Computed properties of W5RuN6 (P-6m2)

W5RuN6 was derived from W5MoN6 (P-6m2; itself made from WN by substitution) by replacing Mo by Ru.

The geometry is from PBEsol (420 eV cutoff) under symmetry constraints. Values from the hybrid HSE06, the machine-learned potential MACE-MPA-0 and r2SCAN follow a separate relaxation.

Computing times, on virtual CPUs of a shared Intel Xeon server
Method | k-points | One run
PBEsol | 13×13×2 | 1.7 min on 1 CPU
r2SCAN | 13×13×2 | 2.9 min on 1 CPU
HSE06 | 12×12×2 | 2 min on 6 CPUs
MACE-MPA-0 | n/a | under 1 s on 1 CPU
One run is the wall time to compute the 12-atom cell from scratch, at fixed geometry with those k-points, plus any analysis of its bands, orbitals and charges, which differs between methods.

A machine-learned potential finds that this structure, once disturbed, distorts and gains at least 89 meV per atom. HSE06 tends to make a metal's bands too wide and its moments too large, so a GGA is often nearer to measurement. The density of states is a broadened average over interpolated bands, and can be 20% or more from the value at the Fermi level itself.

Property | PBEsol | HSE06 | MACE-MPA-0 | r2SCAN
Formation energy (eV/atom) | −0.173 | 0.085 | −0.145 | −0.068
Volume per atom (Å³) | 10.08 | 10.07 | 9.91 | 10.23
Density of states within 0.4 eV of E_F (states/eV per atom) | 0.54 | 0.38 | n/a | 0.53
Highest phonon at Γ (cm⁻¹) | 647 | n/a | 571 | n/a

It has no band gap in PBEsol, and the states at the Fermi level are mainly W d and Ru d. It has none in HSE06 either.

At 0 K, PBEsol finds it unstable, with imaginary vibration at the zone centre (down to 181i cm⁻¹).

data_W5RuN6
_symmetry_space_group_name_H-M 'P-6m2'
_symmetry_Int_Tables_number 187
_cell_length_a 2.845
_cell_length_b 2.845
_cell_length_c 17.267
_cell_angle_alpha 90
_cell_angle_beta 90
_cell_angle_gamma 120
loop_
_atom_site_label
_atom_site_fract_x
_atom_site_fract_y
_atom_site_fract_z
N1 0.6667 0.3333 0.2499
N2 0.6667 0.3333 0.0949
N3 0.6667 0.3333 0.4137
Ru1 0 0 0
W1 0 0 0.1676
W2 0 0 0.3334
W3 0 0 0.5